Relaxed structures: AuInSb

One point defect at a time was put into AuInSb: In vacancy; Au vacancy. The perfect cell has 27 atoms. Its lattice was held, and the atoms relaxed.

AuInSb (P3m1), relaxed in r2SCAN:
{"group": "P3m1", "cell": {"a": 4.1, "c": 5.092}, "sites": [["Au", "1a", 0, 0, 0.9889], ["In", "1c", "2/3", "1/3", 0.6877], ["Sb", "1b", "1/3", "2/3", 0.2773]]}

AuInSb (P3m1), relaxed in PBEsol:
{"group": "P3m1", "cell": {"a": 4.051, "c": 5.086}, "sites": [["Au", "1a", 0, 0, 0.0113], ["In", "1c", "2/3", "1/3", 0.312], ["Sb", "1b", "1/3", "2/3", 0.7228]]}

A neutral In vacancy in AuInSb (P3m1), 27-atom cell, relaxed in r2SCAN:
26
Lattice="0 7.1009 5.0916 -6.1495 3.5504 -5.0916 -6.1495 -3.5504 5.0916" pbc="T T T"
Au -6.004 3.659 -4.819
In -8.103 2.377 -3.41
Sb -5.496 5.537 -2.79
Sb -10.169 1.135 -1.469
Sb -6.004 1.238 -1.363
Sb -8.204 4.645 -1.196
Sb -6.076 8.331 -1.196
Sb -1.95 1.428 -1.143
Au -2.781 3.972 -0.303
Au -5.655 3.82 -0.177
Au -4.087 6.537 -0.176
Au -3.995 -0.031 0.133
Au -8.155 7.073 0.198
Au -10.272 3.366 0.274
In -7.832 2.386 1.425
In -4.136 2.299 1.718
In -10.212 5.826 1.68
In -6.12 5.898 1.75
Sb -8.175 4.578 3.726
Sb -4.023 4.686 3.755
Sb -6.312 0.972 3.949
Au -8.09 7.035 5.113
Au -6.074 3.471 5.225
In -10.085 5.587 6.517
In -6.076 5.872 6.719
In -8.161 2.43 6.811

A neutral In vacancy in AuInSb (P3m1), 27-atom cell, relaxed in PBEsol:
26
Lattice="0 7.0164 5.0864 -6.0764 3.5082 -5.0864 -6.0764 -3.5082 5.0864" pbc="T T T"
In -7.997 2.362 -3.416
Sb -5.429 5.468 -2.767
Sb -10.052 1.122 -1.469
Sb -5.943 1.256 -1.334
Sb -8.125 4.594 -1.19
Sb -6.015 8.244 -1.189
Sb -1.9 1.396 -1.133
Au -2.73 3.914 -0.319
Au -5.561 3.816 -0.209
Au -4.062 6.413 -0.208
Au -3.949 -0.025 0.125
Au -8.069 6.996 0.208
Au -11.985 0.117 0.281
Au -10.146 3.299 0.282
In -7.693 2.383 1.423
In -4.092 2.279 1.712
In -10.097 5.74 1.669
In -6.065 5.838 1.76
Sb -8.113 4.515 3.753
Sb -3.979 4.635 3.752
Sb -6.21 0.945 3.955
Au -8.011 6.961 5.106
Au -6.005 3.431 5.211
In -9.964 5.468 6.51
In -6.016 5.811 6.697
In -8.072 2.403 6.798

A neutral Au vacancy in AuInSb (P3m1), 27-atom cell, relaxed in r2SCAN:
{"group": "R3m", "cell": {"a": 12.299, "c": 15.275}, "sites": [["Au", "3a", 0, 0, 0.3338], ["Au", "3a", 0, 0, 0.659], ["Au", "18c", 0.0067, 0.3392, 0.6669], ["In", "9b", 0.1989, 0.3978, 0.7906], ["In", "9b", 0.2191, 0.1095, 0.7619], ["In", "9b", 0.222, 0.4439, 0.0998], ["Sb", "9b", 0.0892, 0.1784, 0.9244], ["Sb", "9b", 0.1077, 0.5538, 0.2314], ["Sb", "9b", 0.1089, 0.5544, 0.9056]]}

A neutral Au vacancy in AuInSb (P3m1), 27-atom cell, relaxed in PBEsol:
{"group": "R3m", "cell": {"a": 12.153, "c": 15.259}, "sites": [["Au", "3a", 0, 0, 0.332], ["Au", "3a", 0, 0, 0.6582], ["Au", "18c", 0.0069, 0.3391, 0.6666], ["In", "9b", 0.198, 0.396, 0.7911], ["In", "9b", 0.2179, 0.1089, 0.7624], ["In", "9b", 0.2219, 0.1109, 0.4319], ["Sb", "9b", 0.0886, 0.1772, 0.926], ["Sb", "9b", 0.107, 0.5535, 0.9056], ["Sb", "9b", 0.1078, 0.5539, 0.2314]]}
